Relaxed structures: NaSnP

In NaSnP, one Sn atom in 8 was replaced by Al or Bi. All runs used one cell of 24 atoms, in which the atoms and the lattice relaxed.

NaSnP (P63mc), relaxed in r2SCAN:
{"group": "P6_3mc", "cell": {"a": 3.906, "c": 11.616}, "sites": [["Na", "2b", "1/3", "2/3", 0.7228], ["P", "2b", "1/3", "2/3", 0.3869], ["Sn", "2a", 0, 0, 0.4995]]}

NaSnP (P63mc), relaxed in r2SCAN+rVV10:
{"group": "P6_3mc", "cell": {"a": 3.89, "c": 11.511}, "sites": [["Na", "2b", "1/3", "2/3", 0.222], ["P", "2b", "1/3", "2/3", 0.8866], ["Sn", "2a", 0, 0, 0.0005]]}

Al substituting for Sn in NaSnP (P63mc), 1 in 8, relaxed in r2SCAN:
{"group": "P3m1", "cell": {"a": 7.819, "c": 11.404}, "sites": [["Al", "1a", 0, 0, 0.0263], ["Na", "1b", "1/3", "2/3", 0.7761], ["Na", "1c", "2/3", "1/3", 0.2685], ["Na", "3d", 0.1664, 0.3327, 0.2757], ["Na", "3d", 0.3249, 0.1625, 0.7846], ["P", "1b", "1/3", "2/3", 0.1122], ["P", "1c", "2/3", "1/3", 0.616], ["P", "3d", 0.1659, 0.3318, 0.6127], ["P", "3d", 0.3266, 0.1633, 0.1067], ["Sn", "1a", 0, 0, 0.4988], ["Sn", "3d", 0.0028, 0.5014, 0.9965], ["Sn", "3d", 0.5011, 0.0022, 0.4999]]}

Al substituting for Sn in NaSnP (P63mc), 1 in 8, relaxed in PBE:
{"group": "P3m1", "cell": {"a": 7.872, "c": 11.506}, "sites": [["Al", "1a", 0, 0, 0.0248], ["Na", "1b", "1/3", "2/3", 0.7751], ["Na", "1c", "2/3", "1/3", 0.2668], ["Na", "3d", 0.166, 0.332, 0.2752], ["Na", "3d", 0.3216, 0.1608, 0.7847], ["P", "1b", "1/3", "2/3", 0.1136], ["P", "1c", "2/3", "1/3", 0.6179], ["P", "3d", 0.1659, 0.3317, 0.6131], ["P", "3d", 0.3254, 0.1627, 0.1067], ["Sn", "1a", 0, 0, 0.4989], ["Sn", "3d", 0.0035, 0.5018, 0.9966], ["Sn", "3d", 0.5016, 0.0032, 0.5002]]}

Al substituting for Sn in NaSnP (P63mc), 1 in 8, relaxed in r2SCAN+rVV10:
{"group": "P3m1", "cell": {"a": 7.79, "c": 11.294}, "sites": [["Al", "1a", 0, 0, 0.0252], ["Na", "1b", "1/3", "2/3", 0.7766], ["Na", "1c", "2/3", "1/3", 0.2692], ["Na", "3d", 0.1664, 0.3328, 0.2764], ["Na", "3d", 0.3247, 0.1623, 0.785], ["P", "1b", "1/3", "2/3", 0.1127], ["P", "1c", "2/3", "1/3", 0.6166], ["P", "3d", 0.1659, 0.3317, 0.613], ["P", "3d", 0.3268, 0.1634, 0.1071], ["Sn", "1a", 0, 0, 0.4977], ["Sn", "3d", 0.0027, 0.5013, 0.9957], ["Sn", "3d", 0.5012, 0.0024, 0.4989]]}

Bi substituting for Sn in NaSnP (P63mc), 1 in 8, relaxed in r2SCAN:
{"group": "P3m1", "cell": {"a": 7.871, "c": 11.636}, "sites": [["Bi", "1a", 0, 0, 0.0099], ["Na", "1b", "1/3", "2/3", 0.7759], ["Na", "1c", "2/3", "1/3", 0.2906], ["Na", "3d", 0.1692, 0.3384, 0.2769], ["Na", "3d", 0.343, 0.1715, 0.7713], ["P", "1b", "1/3", "2/3", 0.1089], ["P", "1c", "2/3", "1/3", 0.6074], ["P", "3d", 0.1662, 0.3324, 0.6139], ["P", "3d", 0.3476, 0.1738, 0.1169], ["Sn", "1a", 0, 0, 0.5006], ["Sn", "3d", 0.0046, 0.5023, 0.5004], ["Sn", "3d", 0.5011, 0.0021, 0.9982]]}

Bi substituting for Sn in NaSnP (P63mc), 1 in 8, relaxed in PBE:
{"group": "P3m1", "cell": {"a": 7.926, "c": 11.764}, "sites": [["Bi", "1a", 0, 0, 0.0111], ["Na", "1b", "1/3", "2/3", 0.7741], ["Na", "1c", "2/3", "1/3", 0.29], ["Na", "3d", 0.1693, 0.3387, 0.2763], ["Na", "3d", 0.3425, 0.1712, 0.7703], ["P", "1b", "1/3", "2/3", 0.1098], ["P", "1c", "2/3", "1/3", 0.6081], ["P", "3d", 0.1662, 0.3323, 0.6143], ["P", "3d", 0.3478, 0.1739, 0.1175], ["Sn", "1a", 0, 0, 0.5007], ["Sn", "3d", 0.0046, 0.5023, 0.5006], ["Sn", "3d", 0.5008, 0.0016, 0.9984]]}

Bi substituting for Sn in NaSnP (P63mc), 1 in 8, relaxed in r2SCAN+rVV10:
{"group": "P3m1", "cell": {"a": 7.836, "c": 11.522}, "sites": [["Bi", "1a", 0, 0, 0.008], ["Na", "1b", "1/3", "2/3", 0.7767], ["Na", "1c", "2/3", "1/3", 0.2911], ["Na", "3d", 0.1691, 0.3382, 0.2777], ["Na", "3d", 0.3431, 0.1715, 0.7723], ["P", "1b", "1/3", "2/3", 0.1092], ["P", "1c", "2/3", "1/3", 0.6076], ["P", "3d", 0.1661, 0.3323, 0.6144], ["P", "3d", 0.3473, 0.1736, 0.1171], ["Sn", "1a", 0, 0, 0.4995], ["Sn", "3d", 0.0048, 0.5024, 0.4995], ["Sn", "3d", 0.501, 0.002, 0.9971]]}
